As5P3O12 (P1)

This crystal was built from As2O3 (P21/c) by replacing 37.5% of the As by Sb in an ordered pattern, then replacing Sb by P.

Method
The geometry is from PBE+D3(BJ) (VASP, 520 eV cutoff). Single-point runs followed with the hybrid HSE06@PBE (GPAW).

Computing times, on virtual CPUs of a shared server
Method | k-points | One run
PBE+D3(BJ) (VASP) | 6×2×4 | not given
r2SCAN+D3(BJ) (VASP) | 6×2×4 | not given
HSE06@PBE (GPAW) | 3×1×2 | 2.2 min on 4 CPUs
One run is the wall time to compute the 20-atom cell from scratch, at fixed geometry with those k-points, plus any analysis of its bands, orbitals and charges, which differs between methods.

The HSE06@PBE k-mesh misses a band edge, which was reached by a step of 0.08 eV along the PBE+D3(BJ) bands. The formation energy's elemental references include orthorhombic P.

Structure
The crystal is triclinic (P1). Its primitive cell in fractional coordinates:
a, b, c = 4.527, 12.792, 6.58 Å; α, β, γ = 89.57°, 128.12°, 90.11°
O 0.8347 0.3665 0.4516
O 0.1498 0.86 0.0233
O 0.158 0.6391 0.5313
O 0.7925 0.1371 0.9533
O 0.4889 0.0959 0.1469
O 0.5043 0.6006 0.3309
O 0.4927 0.8957 0.8194
O 0.5326 0.4061 0.6747
O 0.3808 0.2212 0.4414
O 0.6405 0.714 0.0741
O 0.6393 0.7851 0.5686
O 0.3766 0.2736 0.9456
P 0.3737 0.1494 0.8734
P 0.7615 0.8936 0.732
P 0.7708 0.6059 0.2414
As 0.6424 0.6448 0.6465
As 0.6337 0.8554 0.1383
As 0.36 0.3569 0.3533
As 0.2413 0.4003 0.7785
As 0.2259 0.099 0.2754

Properties
Property | PBE+D3(BJ) | HSE06@PBE
Band gap (eV) | 3.02 | 4.20
Formation energy (eV/atom) | −1.358 | n/a
Volume per atom (Å³) | 14.99 | n/a

In PBE+D3(BJ) the gap is indirect; the valence edge is mainly O p and P p. Local-orbital LDA in the program CP2K disagrees on the volume per atom, giving 13.51 Å³.

Stability
At 0 K, the machine-learned potential SevenNet-0+D3(BJ) finds no imaginary vibration in a supercell of 80 atoms.